Relaxed structures: V2Pt2SSe7

One point defect at a time was put into V2Pt2SSe7: Se vacancy (site 1 of 7); Se vacancy (site 6 of 7); S-on-Se antisite (site 7 of 7). The perfect cell has 24 atoms. Its lattice was held, and the atoms relaxed.

A neutral Se vacancy (site 1 of 7) in V2Pt2SSe7 (Pm), 24-atom cell, spin-polarized, relaxed in r2SCAN+D3(BJ):
23
Lattice="5.9093 3.5747 -0.0131 -5.9093 3.5747 0.0131 -0.025 3.5747 11.9066" pbc="T T T"
Se 0.97 1.794 1.196
Se 0.97 5.355 1.196
Se -2.089 3.575 1.583
Se 3.873 3.575 1.566
Se 1.967 3.575 4.211
Se -0.951 5.296 4.549
Se 4.958 5.428 4.536
Se 1.905 7.149 4.803
V 0.396 3.575 5.847
Pt 2.943 5.254 5.975
Pt -2.966 5.47 5.988
V -0.449 7.149 5.993
Se -4.976 5.304 7.433
Se 0.934 5.42 7.42
Se -2.089 7.149 7.651
S -1.025 5.352 10.343
S -1.025 8.947 10.343
Se -3.939 7.149 10.534
Se 1.968 7.149 10.524
Pt -0.194 7.149 11.805
Pt 5.727 7.149 11.792
V -2.667 5.358 11.86
V -2.667 8.941 11.86

A neutral Se vacancy (site 1 of 7) in V2Pt2SSe7 (Pm), 24-atom cell, spin-polarized, relaxed in rVV10:
23
Lattice="6.0581 3.6171 -0.0109 -6.0581 3.6171 0.0109 -0.0213 3.6171 11.7886" pbc="T T T"
Se 1.008 1.822 1.237
Se 1.008 5.412 1.237
Se -2.176 3.617 1.599
Se 3.994 3.617 1.596
Se 1.893 3.617 3.947
Se -0.991 5.339 4.506
Se 5.067 5.512 4.495
Se 1.98 7.234 4.761
V 0.493 3.617 5.714
V -0.465 7.234 5.935
Pt 3.057 5.324 5.992
Pt -3.001 5.528 6.003
Se -5.105 5.419 7.376
Se 0.953 5.433 7.365
Se -2.1 7.234 7.65
S -1.08 5.409 10.2
S -1.08 9.06 10.2
Se -4.024 7.234 10.402
Se 2.014 7.234 10.383
V -2.725 5.401 11.736
Pt -0.208 7.234 11.689
Pt 5.881 7.234 11.673
V -2.725 9.068 11.736

A neutral Se vacancy (site 6 of 7) in V2Pt2SSe7 (Pm), 24-atom cell, spin-polarized, relaxed in r2SCAN+D3(BJ):
23
Lattice="5.9093 3.5747 -0.0131 -5.9093 3.5747 0.0131 -0.025 3.5747 11.9066" pbc="T T T"
V -2.556 1.787 0.105
Se 0.929 5.362 1.21
Se 3.779 3.509 1.52
Se -2.131 3.64 1.534
Se 5.075 5.362 4.333
Se -0.838 5.362 4.35
Se 2.014 3.582 4.706
Se 2.014 7.142 4.706
V -0.256 3.574 5.97
Pt -2.758 5.362 6.012
Pt 3.151 5.362 6.014
V -0.256 7.15 5.97
Se -4.906 5.362 7.315
Se 1.001 5.362 7.305
Se -1.931 3.584 7.638
Se -1.931 7.14 7.638
S -1.211 8.937 10.221
S -0.989 5.362 10.492
Se -4.032 7.146 10.597
Se 1.877 7.153 10.584
V -2.754 8.937 11.582
Pt -0.242 7.132 11.865
Pt 5.668 7.167 11.852

A neutral Se vacancy (site 6 of 7) in V2Pt2SSe7 (Pm), 24-atom cell, spin-polarized, relaxed in rVV10:
23
Lattice="6.0581 3.6171 -0.0109 -6.0581 3.6171 0.0109 -0.0213 3.6171 11.7886" pbc="T T T"
V -2.616 1.809 0.115
Se 0.971 5.426 1.268
Se 3.868 3.544 1.561
Se -2.19 3.69 1.571
Se -0.838 1.809 4.253
Se -0.829 5.426 4.264
Se 2.037 3.628 4.598
Se 2.037 7.223 4.598
V -0.269 3.607 5.909
Pt -2.821 5.426 5.92
Pt 3.228 5.426 5.941
V -0.269 7.244 5.909
Se -5.022 5.426 7.26
Se 1.022 5.426 7.256
Se -1.963 3.631 7.599
Se -1.963 7.221 7.599
S -1.253 9.043 10.076
S -1.01 5.426 10.373
Se -4.134 7.229 10.469
Se 1.924 7.239 10.458
V -2.828 9.043 11.455
Pt -0.229 7.202 11.785
Pt 5.829 7.266 11.774

A neutral S-on-Se antisite (site 7 of 7) in V2Pt2SSe7 (Pm), 24-atom cell, spin-polarized, relaxed in r2SCAN+D3(BJ):
24
Lattice="5.9093 3.5747 -0.0131 -5.9093 3.5747 0.0131 -0.025 3.5747 11.9066" pbc="T T T"
Se 0.919 1.797 1.202
Se 0.914 5.376 1.212
Se -2.122 3.595 1.594
Se 3.76 3.588 1.57
Se 5.07 5.346 4.351
Se -0.937 5.434 4.563
S 2.056 7.058 4.596
Se 1.927 3.535 4.671
Pt 3.071 5.35 5.93
V -0.334 3.501 5.955
Pt -2.981 5.256 6.017
V 0.265 7.349 6.011
Se 0.997 5.301 7.31
Se -1.912 7.081 7.335
Se -2.026 3.519 7.607
Se -4.97 5.441 7.568
S -1.067 5.377 10.356
S -1.072 8.941 10.359
Se 1.911 7.166 10.527
Se -3.997 7.17 10.551
Pt -0.241 7.162 11.818
Pt 5.663 7.161 11.808
V -2.722 5.385 11.866
V -2.726 8.949 11.863

A neutral S-on-Se antisite (site 7 of 7) in V2Pt2SSe7 (Pm), 24-atom cell, spin-polarized, relaxed in rVV10:
24
Lattice="6.0581 3.6171 -0.0109 -6.0581 3.6171 0.0109 -0.0213 3.6171 11.7886" pbc="T T T"
Se 0.976 1.816 1.249
Se 0.966 5.434 1.265
Se -2.183 3.637 1.621
Se 3.845 3.627 1.6
Se 5.205 5.393 4.261
Se -0.959 5.479 4.505
S 2.06 7.141 4.501
Se 1.943 3.595 4.551
V -0.327 3.501 5.887
Pt -3.091 5.328 5.941
Pt 3.147 5.425 5.859
V 0.282 7.437 5.941
Se 1.019 5.373 7.267
Se -1.94 7.17 7.274
Se -5.119 5.512 7.531
Se -2.058 3.591 7.559
S -1.103 5.44 10.224
S -1.111 9.042 10.227
Se 1.973 7.248 10.398
Se -4.073 7.259 10.42
V -2.777 5.451 11.741
Pt -0.233 7.245 11.714
Pt 5.82 7.243 11.701
V -2.772 9.061 11.749
